Relaxed structures: Sn4TiS4Se6

Hydrostatic pressure was applied to Sn4TiS4Se6. The atoms and the lattice relaxed at each pressure.

Sn4TiS4Se6 (P3m1), relaxed in LDA (CP2K):
{"group": "P3m1", "cell": {"a": 3.682, "c": 28.941}, "sites": [["S", "1b", "1/3", "2/3", 0.2416], ["S", "1b", "1/3", "2/3", 0.6563], ["S", "1b", "1/3", "2/3", 0.8577], ["S", "1c", "2/3", "1/3", 0.9469], ["Se", "1b", "1/3", "2/3", 0.0524], ["Se", "1b", "1/3", "2/3", 0.4495], ["Se", "1c", "2/3", "1/3", 0.1488], ["Se", "1c", "2/3", "1/3", 0.3386], ["Se", "1c", "2/3", "1/3", 0.5508], ["Se", "1c", "2/3", "1/3", 0.7524], ["Sn", "1a", 0, 0, 0.394], ["Sn", "1a", 0, 0, 0.606], ["Sn", "1a", 0, 0, 0.8075], ["Sn", "1a", 0, 0, 0.9971], ["Ti", "1a", 0, 0, 0.2005]]}

Sn4TiS4Se6 (P3m1), at 1 GPa, relaxed in r2SCAN+D3(BJ) (our DFT code):
{"group": "P3m1", "cell": {"a": 3.699, "c": 29.665}, "sites": [["S", "1b", "1/3", "2/3", 0.2428], ["S", "1b", "1/3", "2/3", 0.6532], ["S", "1b", "1/3", "2/3", 0.8546], ["S", "1c", "2/3", "1/3", 0.9496], ["Se", "1b", "1/3", "2/3", 0.0526], ["Se", "1b", "1/3", "2/3", 0.4488], ["Se", "1c", "2/3", "1/3", 0.1512], ["Se", "1c", "2/3", "1/3", 0.3404], ["Se", "1c", "2/3", "1/3", 0.5502], ["Se", "1c", "2/3", "1/3", 0.7518], ["Sn", "1a", 0, 0, 0.3945], ["Sn", "1a", 0, 0, 0.6043], ["Sn", "1a", 0, 0, 0.8058], ["Sn", "1a", 0, 0, 0.9985], ["Ti", "1a", 0, 0, 0.2017]]}

Sn4TiS4Se6 (P3m1), at 1 GPa, relaxed in rVV10 (our DFT code):
{"group": "P3m1", "cell": {"a": 3.781, "c": 29.307}, "sites": [["S", "1b", "1/3", "2/3", 0.2423], ["S", "1b", "1/3", "2/3", 0.6558], ["S", "1b", "1/3", "2/3", 0.8567], ["S", "1c", "2/3", "1/3", 0.947], ["Se", "1b", "1/3", "2/3", 0.0535], ["Se", "1b", "1/3", "2/3", 0.4515], ["Se", "1c", "2/3", "1/3", 0.1495], ["Se", "1c", "2/3", "1/3", 0.339], ["Se", "1c", "2/3", "1/3", 0.5491], ["Se", "1c", "2/3", "1/3", 0.7502], ["Sn", "1a", 0, 0, 0.3951], ["Sn", "1a", 0, 0, 0.6052], ["Sn", "1a", 0, 0, 0.8062], ["Sn", "1a", 0, 0, 0.9974], ["Ti", "1a", 0, 0, 0.2015]]}

Sn4TiS4Se6 (P3m1), at 1 GPa, relaxed in HSE06+D3(BJ) (our DFT code):
{"group": "P3m1", "cell": {"a": 3.655, "c": 28.757}, "sites": [["S", "1b", "1/3", "2/3", 0.2443], ["S", "1b", "1/3", "2/3", 0.6543], ["S", "1b", "1/3", "2/3", 0.8557], ["S", "1c", "2/3", "1/3", 0.9484], ["Se", "1b", "1/3", "2/3", 0.054], ["Se", "1b", "1/3", "2/3", 0.4507], ["Se", "1c", "2/3", "1/3", 0.1499], ["Se", "1c", "2/3", "1/3", 0.3393], ["Se", "1c", "2/3", "1/3", 0.5486], ["Se", "1c", "2/3", "1/3", 0.7501], ["Sn", "1a", 0, 0, 0.3949], ["Sn", "1a", 0, 0, 0.6041], ["Sn", "1a", 0, 0, 0.8056], ["Sn", "1a", 0, 0, 0.9984], ["Ti", "1a", 0, 0, 0.2016]]}

Sn4TiS4Se6 (P3m1), at 1 GPa, relaxed in LDA (CP2K):
{"group": "P3m1", "cell": {"a": 3.671, "c": 28.306}, "sites": [["S", "1b", "1/3", "2/3", 0.2426], ["S", "1b", "1/3", "2/3", 0.6573], ["S", "1b", "1/3", "2/3", 0.8587], ["S", "1c", "2/3", "1/3", 0.9459], ["Se", "1b", "1/3", "2/3", 0.0537], ["Se", "1b", "1/3", "2/3", 0.4509], ["Se", "1c", "2/3", "1/3", 0.1477], ["Se", "1c", "2/3", "1/3", 0.3377], ["Se", "1c", "2/3", "1/3", 0.5495], ["Se", "1c", "2/3", "1/3", 0.7511], ["Sn", "1a", 0, 0, 0.3942], ["Sn", "1a", 0, 0, 0.6059], ["Sn", "1a", 0, 0, 0.8074], ["Sn", "1a", 0, 0, 0.9972], ["Ti", "1a", 0, 0, 0.2004]]}

Sn4TiS4Se6 (P3m1), at 2 GPa, relaxed in r2SCAN+D3(BJ) (our DFT code):
{"group": "P3m1", "cell": {"a": 3.685, "c": 29.157}, "sites": [["S", "1b", "1/3", "2/3", 0.2435], ["S", "1b", "1/3", "2/3", 0.6542], ["S", "1b", "1/3", "2/3", 0.8556], ["S", "1c", "2/3", "1/3", 0.9486], ["Se", "1b", "1/3", "2/3", 0.0532], ["Se", "1b", "1/3", "2/3", 0.4499], ["Se", "1c", "2/3", "1/3", 0.1503], ["Se", "1c", "2/3", "1/3", 0.3396], ["Se", "1c", "2/3", "1/3", 0.5495], ["Se", "1c", "2/3", "1/3", 0.7509], ["Sn", "1a", 0, 0, 0.3947], ["Sn", "1a", 0, 0, 0.6045], ["Sn", "1a", 0, 0, 0.8058], ["Sn", "1a", 0, 0, 0.9982], ["Ti", "1a", 0, 0, 0.2016]]}

Sn4TiS4Se6 (P3m1), at 2 GPa, relaxed in rVV10 (our DFT code):
{"group": "P3m1", "cell": {"a": 3.766, "c": 28.862}, "sites": [["S", "1b", "1/3", "2/3", 0.243], ["S", "1b", "1/3", "2/3", 0.6567], ["S", "1b", "1/3", "2/3", 0.8575], ["S", "1c", "2/3", "1/3", 0.9461], ["Se", "1b", "1/3", "2/3", 0.0541], ["Se", "1b", "1/3", "2/3", 0.4524], ["Se", "1c", "2/3", "1/3", 0.1487], ["Se", "1c", "2/3", "1/3", 0.3383], ["Se", "1c", "2/3", "1/3", 0.5484], ["Se", "1c", "2/3", "1/3", 0.7495], ["Sn", "1a", 0, 0, 0.3952], ["Sn", "1a", 0, 0, 0.6053], ["Sn", "1a", 0, 0, 0.8062], ["Sn", "1a", 0, 0, 0.9972], ["Ti", "1a", 0, 0, 0.2015]]}

Sn4TiS4Se6 (P3m1), at 2 GPa, relaxed in HSE06+D3(BJ) (our DFT code):
{"group": "P3m1", "cell": {"a": 3.642, "c": 28.371}, "sites": [["S", "1b", "1/3", "2/3", 0.2449], ["S", "1b", "1/3", "2/3", 0.6552], ["S", "1b", "1/3", "2/3", 0.8565], ["S", "1c", "2/3", "1/3", 0.9475], ["Se", "1b", "1/3", "2/3", 0.0545], ["Se", "1b", "1/3", "2/3", 0.4515], ["Se", "1c", "2/3", "1/3", 0.1492], ["Se", "1c", "2/3", "1/3", 0.3387], ["Se", "1c", "2/3", "1/3", 0.548], ["Se", "1c", "2/3", "1/3", 0.7494], ["Sn", "1a", 0, 0, 0.395], ["Sn", "1a", 0, 0, 0.6043], ["Sn", "1a", 0, 0, 0.8057], ["Sn", "1a", 0, 0, 0.9982], ["Ti", "1a", 0, 0, 0.2016]]}

Sn4TiS4Se6 (P3m1), at 2 GPa, relaxed in LDA (CP2K):
{"group": "P3m1", "cell": {"a": 3.66, "c": 27.831}, "sites": [["S", "1b", "1/3", "2/3", 0.2435], ["S", "1b", "1/3", "2/3", 0.6582], ["S", "1b", "1/3", "2/3", 0.8597], ["S", "1c", "2/3", "1/3", 0.9452], ["Se", "1b", "1/3", "2/3", 0.0548], ["Se", "1b", "1/3", "2/3", 0.4518], ["Se", "1c", "2/3", "1/3", 0.1468], ["Se", "1c", "2/3", "1/3", 0.3366], ["Se", "1c", "2/3", "1/3", 0.5485], ["Se", "1c", "2/3", "1/3", 0.7502], ["Sn", "1a", 0, 0, 0.394], ["Sn", "1a", 0, 0, 0.6058], ["Sn", "1a", 0, 0, 0.8074], ["Sn", "1a", 0, 0, 0.9973], ["Ti", "1a", 0, 0, 0.2002]]}

Sn4TiS4Se6 (P3m1), at 4 GPa, relaxed in r2SCAN+D3(BJ) (our DFT code):
{"group": "P3m1", "cell": {"a": 3.66, "c": 28.441}, "sites": [["S", "1b", "1/3", "2/3", 0.2446], ["S", "1b", "1/3", "2/3", 0.6557], ["S", "1b", "1/3", "2/3", 0.8569], ["S", "1c", "2/3", "1/3", 0.947], ["Se", "1b", "1/3", "2/3", 0.0543], ["Se", "1b", "1/3", "2/3", 0.4514], ["Se", "1c", "2/3", "1/3", 0.149], ["Se", "1c", "2/3", "1/3", 0.3384], ["Se", "1c", "2/3", "1/3", 0.5483], ["Se", "1c", "2/3", "1/3", 0.7496], ["Sn", "1a", 0, 0, 0.3948], ["Sn", "1a", 0, 0, 0.6047], ["Sn", "1a", 0, 0, 0.8059], ["Sn", "1a", 0, 0, 0.9979], ["Ti", "1a", 0, 0, 0.2015]]}

Sn4TiS4Se6 (P3m1), at 4 GPa, relaxed in rVV10 (our DFT code):
{"group": "P3m1", "cell": {"a": 3.739, "c": 28.206}, "sites": [["S", "1b", "1/3", "2/3", 0.2441], ["S", "1b", "1/3", "2/3", 0.658], ["S", "1b", "1/3", "2/3", 0.8587], ["S", "1c", "2/3", "1/3", 0.9448], ["Se", "1b", "1/3", "2/3", 0.0552], ["Se", "1b", "1/3", "2/3", 0.4537], ["Se", "1c", "2/3", "1/3", 0.1476], ["Se", "1c", "2/3", "1/3", 0.337], ["Se", "1c", "2/3", "1/3", 0.5473], ["Se", "1c", "2/3", "1/3", 0.7484], ["Sn", "1a", 0, 0, 0.3952], ["Sn", "1a", 0, 0, 0.6054], ["Sn", "1a", 0, 0, 0.8063], ["Sn", "1a", 0, 0, 0.997], ["Ti", "1a", 0, 0, 0.2014]]}

Sn4TiS4Se6 (P3m1), at 4 GPa, relaxed in HSE06+D3(BJ) (our DFT code):
{"group": "P3m1", "cell": {"a": 3.618, "c": 27.795}, "sites": [["S", "1b", "1/3", "2/3", 0.2457], ["S", "1b", "1/3", "2/3", 0.6565], ["S", "1b", "1/3", "2/3", 0.8577], ["S", "1c", "2/3", "1/3", 0.9461], ["Se", "1b", "1/3", "2/3", 0.0553], ["Se", "1b", "1/3", "2/3", 0.4528], ["Se", "1c", "2/3", "1/3", 0.148], ["Se", "1c", "2/3", "1/3", 0.3376], ["Se", "1c", "2/3", "1/3", 0.5471], ["Se", "1c", "2/3", "1/3", 0.7484], ["Sn", "1a", 0, 0, 0.3951], ["Sn", "1a", 0, 0, 0.6046], ["Sn", "1a", 0, 0, 0.8058], ["Sn", "1a", 0, 0, 0.9978], ["Ti", "1a", 0, 0, 0.2014]]}

Sn4TiS4Se6 (P3m1), at 4 GPa, relaxed in LDA (CP2K):
{"group": "P3m1", "cell": {"a": 3.638, "c": 27.218}, "sites": [["S", "1b", "1/3", "2/3", 0.2448], ["S", "1b", "1/3", "2/3", 0.6593], ["S", "1b", "1/3", "2/3", 0.8606], ["S", "1c", "2/3", "1/3", 0.9439], ["Se", "1b", "1/3", "2/3", 0.0558], ["Se", "1b", "1/3", "2/3", 0.4534], ["Se", "1c", "2/3", "1/3", 0.1458], ["Se", "1c", "2/3", "1/3", 0.3357], ["Se", "1c", "2/3", "1/3", 0.5472], ["Se", "1c", "2/3", "1/3", 0.7489], ["Sn", "1a", 0, 0, 0.3943], ["Sn", "1a", 0, 0, 0.6058], ["Sn", "1a", 0, 0, 0.8073], ["Sn", "1a", 0, 0, 0.9971], ["Ti", "1a", 0, 0, 0.2002]]}
